Relaxed structures: YPd2Ga

Films of YPd2Ga with (100) faces were cut to different thicknesses. Each has the bulk's composition, and bare surfaces. The in-plane lattice was held at the bulk's, and all atoms relaxed.

YPd2Ga (Pnma), relaxed in r2SCAN+D3(BJ)-ATM:
{"group": "Pnma", "cell": {"a": 7.362, "b": 7.058, "c": 5.549}, "sites": [["Ga", "4c", 0.1163, 0.25, 0.6432], ["Pd", "8d", 0.1816, 0.5516, 0.4096], ["Y", "4c", 0.0311, 0.75, 0.8568]]}

The (100) surface of YPd2Ga (Pnma), 3.6 Å film, relaxed in r2SCAN:
8
Lattice="7.0656 0 0 0 5.57 0 0 0 15.6562" pbc="T T F"
Ga 5.299 0.555 6.71
Pd 0.365 4.582 6.899
Pd 3.168 4.582 6.899
Y 1.766 1.97 7.207
Y 5.299 3.6 8.45
Pd 3.897 0.988 8.757
Pd 6.701 0.988 8.757
Ga 1.766 5.015 8.947

The (100) surface of YPd2Ga (Pnma), 3.6 Å film, relaxed in PBEsol:
8
Lattice="7.0592 0 0 0 5.5156 0 0 0 15.6562" pbc="T T F"
Ga 5.294 0.484 6.694
Pd 0.372 4.518 6.932
Pd 3.158 4.518 6.932
Y 1.765 1.951 7.184
Y 5.294 3.565 8.472
Pd 3.901 0.997 8.724
Pd 6.688 0.997 8.724
Ga 1.765 5.031 8.962

The (100) surface of YPd2Ga (Pnma), 3.6 Å film, relaxed in r2SCAN+D3(BJ)-ATM:
8
Lattice="7.0556 0 0 0 5.5486 0 0 0 15.6562" pbc="T T F"
Ga 5.292 0.566 6.713
Pd 0.362 4.563 6.894
Pd 3.165 4.563 6.894
Y 1.764 1.953 7.199
Y 5.292 3.596 8.458
Pd 3.89 0.986 8.762
Pd 6.693 0.986 8.762
Ga 1.764 4.983 8.944

The (100) surface of YPd2Ga (Pnma), 7.3 Å film, relaxed in r2SCAN:
16
Lattice="7.0656 0 0 0 5.57 0 0 0 19.3026" pbc="T T F"
Pd 0.359 4.92 6.615
Pd 3.174 4.92 6.615
Ga 5.299 0.767 6.804
Y 1.766 1.961 7.476
Y 5.299 3.65 8.148
Ga 1.766 4.771 8.656
Pd 3.896 0.646 9.065
Pd 6.703 0.646 9.065
Pd 0.363 3.43 10.238
Pd 3.17 3.43 10.238
Ga 5.299 1.986 10.646
Y 1.766 0.865 11.155
Y 5.299 4.746 11.826
Ga 1.766 3.552 12.499
Pd 3.892 2.135 12.688
Pd 6.707 2.135 12.688

The (100) surface of YPd2Ga (Pnma), 7.3 Å film, relaxed in PBEsol:
16
Lattice="7.0592 0 0 0 5.5156 0 0 0 19.3026" pbc="T T F"
Pd 0.367 4.88 6.652
Pd 3.162 4.88 6.652
Ga 5.294 0.756 6.833
Y 1.765 1.967 7.525
Y 5.294 3.607 8.146
Ga 1.765 4.745 8.681
Pd 3.897 0.614 9.091
Pd 6.692 0.614 9.091
Pd 0.367 3.372 10.212
Pd 3.162 3.372 10.212
Ga 5.294 1.987 10.622
Y 1.765 0.849 11.157
Y 5.294 4.725 11.778
Ga 1.765 3.514 12.469
Pd 3.897 2.122 12.651
Pd 6.692 2.122 12.651

The (100) surface of YPd2Ga (Pnma), 7.3 Å film, relaxed in r2SCAN+D3(BJ)-ATM:
16
Lattice="7.0556 0 0 0 5.5486 0 0 0 19.3026" pbc="T T F"
Pd 0.358 4.894 6.621
Pd 3.17 4.894 6.621
Ga 5.292 0.767 6.809
Y 1.764 1.961 7.478
Y 5.292 3.632 8.149
Ga 1.764 4.758 8.659
Pd 3.89 0.644 9.068
Pd 6.693 0.644 9.068
Pd 0.362 3.418 10.235
Pd 3.165 3.418 10.235
Ga 5.292 1.983 10.643
Y 1.764 0.858 11.154
Y 5.292 4.735 11.825
Ga 1.764 3.542 12.494
Pd 3.885 2.12 12.681
Pd 6.698 2.12 12.681

The (100) surface of YPd2Ga (Pnma), 10.9 Å film, relaxed in r2SCAN+D3(BJ)-ATM:
24
Lattice="7.0556 0 0 0 5.5486 0 0 0 22.949" pbc="T T F"
Pd 0.364 4.812 6.612
Pd 3.164 4.812 6.612
Ga 5.292 0.68 6.801
Y 1.764 1.934 7.459
Y 5.292 3.537 8.091
Ga 1.764 4.736 8.659
Pd 3.888 0.585 9.065
Pd 6.695 0.585 9.065
Pd 0.367 3.277 10.148
Pd 3.161 3.277 10.148
Ga 5.292 1.95 10.63
Y 1.764 0.811 11.224
Y 5.292 4.738 11.725
Ga 1.764 3.598 12.319
Pd 3.894 2.272 12.801
Pd 6.689 2.272 12.801
Pd 0.36 4.964 13.884
Pd 3.168 4.964 13.884
Ga 5.292 0.812 14.29
Y 1.764 2.012 14.858
Y 5.292 3.614 15.49
Ga 1.764 4.869 16.148
Pd 3.891 0.737 16.337
Pd 6.692 0.737 16.337
